Ni3Sb4 (C2/m)

The starting structure is that of Ni3Sn4 (C2/m), with Sn replaced by Sb.

How was it computed?
The geometry is from PBEsol (VASP, 450 eV cutoff) under symmetry constraints. Values from the machine-learned potential PET-OMat-S follow a separate relaxation.

Computing times, on virtual CPUs of a shared server
Method | k-points | One run
PBEsol (VASP) | 9×9×7 | 4.4 min on 2 CPUs
PET-OMat-S | n/a | under 1 s on 1 CPU
One run is the wall time to compute the 7-atom cell from scratch, at fixed geometry with those k-points, plus any analysis of its bands, orbitals and charges, which differs between methods.

The density of states is a broadened average over interpolated bands, and can be 20% or more from the value at the Fermi level itself. The properties listed below are for a state with no moment on Ni.

Where are the atoms?
data_Ni3Sb4
_symmetry_space_group_name_H-M 'C2/m'
_symmetry_Int_Tables_number 12
_cell_length_a 12.199
_cell_length_b 4.003
_cell_length_c 5.419
_cell_angle_alpha 90
_cell_angle_beta 105.42
_cell_angle_gamma 90
loop_
_atom_site_label
_atom_site_fract_x
_atom_site_fract_y
_atom_site_fract_z
Ni1 0 0 0
Ni2 0.2239 0 0.3271
Sb1 0.5746 0 0.3094
Sb2 0.1705 0 0.8146

What does the calculation predict?
Property | Method and value
Formation energy (eV/atom) | PBEsol gives −0.190, PET-OMat-S gives −0.143
Volume per atom (Å³) | PBEsol gives 18.22, PET-OMat-S gives 18.89
Bulk modulus (GPa) | PET-OMat-S gives 91
Density of states at E_F (states/eV per atom) | PBEsol gives 0.48

It has no band gap in PBEsol, and the states at the Fermi level are mainly Ni d and Sb p. Local-orbital PBE in the program CP2K has no result, as its relaxation didn't settle in 14 steps.

What is known of its stability?
At 0 K, PET-OMat-S finds no imaginary vibration in a supercell of 56 atoms.